Relaxed structures: AlAs

In AlAs, one Al atom in 18 was replaced by Be or Pb. All runs used one cell of 36 atoms, in which the atoms and the lattice relaxed.

Be substituting for Al in AlAs (P63/mmc), 1 in 18, relaxed in r2SCAN (VASP):
{"group": "R-3m", "cell": {"a": 11.263, "c": 17.583}, "sites": [["Al", "3b", 0, 0, 0.5], ["Al", "6c", 0, 0, 0.1606], ["Al", "6c", 0, 0, 0.3323], ["Al", "18f", 0, 0.3332, 0], ["Al", "18g", 0, 0.3367, 0.5], ["As", "18h", 0.1098, 0.2195, 0.9193], ["As", "18h", 0.1104, 0.2209, 0.2493], ["As", "18h", 0.1107, 0.5553, 0.2495], ["Be", "3a", 0, 0, 0]]}

Be substituting for Al in AlAs (P63/mmc), 1 in 18, relaxed in PBEsol (VASP):
{"group": "R-3m", "cell": {"a": 11.205, "c": 17.746}, "sites": [["Al", "3b", 0, 0, 0.5], ["Al", "6c", 0, 0, 0.1619], ["Al", "6c", 0, 0, 0.3331], ["Al", "18f", 0, 0.3338, 0], ["Al", "18g", 0, 0.338, 0.5], ["As", "18h", 0.109, 0.2181, 0.9202], ["As", "18h", 0.1102, 0.2205, 0.2494], ["As", "18h", 0.1104, 0.5552, 0.2492], ["Be", "3a", 0, 0, 0]]}

Pb substituting for Al in AlAs (P63/mmc), 1 in 18, relaxed in r2SCAN (VASP):
{"group": "R-3m", "cell": {"a": 11.345, "c": 18.002}, "sites": [["Al", "3b", 0, 0, 0.5], ["Al", "6c", 0, 0, 0.1722], ["Al", "6c", 0, 0, 0.3341], ["Al", "18f", 0, 0.3342, 0], ["Al", "18g", 0, 0.3264, 0.5], ["As", "18h", 0.1015, 0.5507, 0.576], ["As", "18h", 0.1089, 0.5544, 0.9183], ["As", "18h", 0.1109, 0.2218, 0.5838], ["Pb", "3a", 0, 0, 0]]}

Pb substituting for Al in AlAs (P63/mmc), 1 in 18, relaxed in PBEsol (VASP):
{"group": "R-3m", "cell": {"a": 11.289, "c": 18.16}, "sites": [["Al", "3b", 0, 0, 0.5], ["Al", "6c", 0, 0, 0.1714], ["Al", "6c", 0, 0, 0.3334], ["Al", "18f", 0, 0.3329, 0], ["Al", "18g", 0, 0.3247, 0.5], ["As", "18h", 0.1004, 0.5502, 0.5754], ["As", "18h", 0.1087, 0.5544, 0.9183], ["As", "18h", 0.1107, 0.2213, 0.5843], ["Pb", "3a", 0, 0, 0]]}
